Relaxed structures: PbSe

In PbSe, one Pb atom in 16 was replaced by Li or Na. All runs used one cell of 32 atoms, in which the atoms and the lattice relaxed.

Li substituting for Pb in PbSe (Fm-3m), 1 in 16, relaxed in r2SCAN:
{"group": "Im-3m", "cell": {"a": 12.265}, "sites": [["Li", "2a", 0, 0, 0], ["Pb", "6b", 0, 0, 0.5], ["Pb", "24h", 0, 0.2475, 0.2475], ["Se", "8c", 0.25, 0.25, 0.25], ["Se", "12d", 0, 0.25, 0.5], ["Se", "12e", 0, 0, 0.2442]]}

Li substituting for Pb in PbSe (Fm-3m), 1 in 16, relaxed in PBEsol:
{"group": "Im-3m", "cell": {"a": 12.121}, "sites": [["Li", "2a", 0, 0, 0], ["Pb", "6b", 0, 0, 0.5], ["Pb", "24h", 0, 0.2477, 0.2477], ["Se", "8c", 0.25, 0.25, 0.25], ["Se", "12d", 0, 0.25, 0.5], ["Se", "12e", 0, 0, 0.2436]]}

Li substituting for Pb in PbSe (Fm-3m), 1 in 16, relaxed in HSE06:
{"group": "Im-3m", "cell": {"a": 12.249}, "sites": [["Li", "2a", 0, 0, 0], ["Pb", "6b", 0, 0, 0.5], ["Pb", "24h", 0, 0.2475, 0.2475], ["Se", "8c", 0.25, 0.25, 0.25], ["Se", "12d", 0, 0.25, 0.5], ["Se", "12e", 0, 0, 0.2447]]}

Na substituting for Pb in PbSe (Fm-3m), 1 in 16, relaxed in r2SCAN:
{"group": "Im-3m", "cell": {"a": 12.293}, "sites": [["Na", "2a", 0, 0, 0], ["Pb", "6b", 0, 0, 0.5], ["Pb", "24h", 0, 0.248, 0.248], ["Se", "8c", 0.25, 0.25, 0.25], ["Se", "12d", 0, 0.25, 0.5], ["Se", "12e", 0, 0, 0.2487]]}

Na substituting for Pb in PbSe (Fm-3m), 1 in 16, relaxed in PBEsol:
{"group": "Im-3m", "cell": {"a": 12.151}, "sites": [["Na", "2a", 0, 0, 0], ["Pb", "6b", 0, 0, 0.5], ["Pb", "24h", 0, 0.2482, 0.2482], ["Se", "8c", 0.25, 0.25, 0.25], ["Se", "12d", 0, 0.25, 0.5], ["Se", "12e", 0, 0, 0.2489]]}

Na substituting for Pb in PbSe (Fm-3m), 1 in 16, relaxed in HSE06:
{"group": "Im-3m", "cell": {"a": 12.281}, "sites": [["Na", "2a", 0, 0, 0], ["Pb", "6b", 0, 0, 0.5], ["Pb", "24h", 0, 0.248, 0.248], ["Se", "8c", 0.25, 0.25, 0.25], ["Se", "12d", 0, 0.25, 0.5], ["Se", "12e", 0, 0, 0.2496]]}
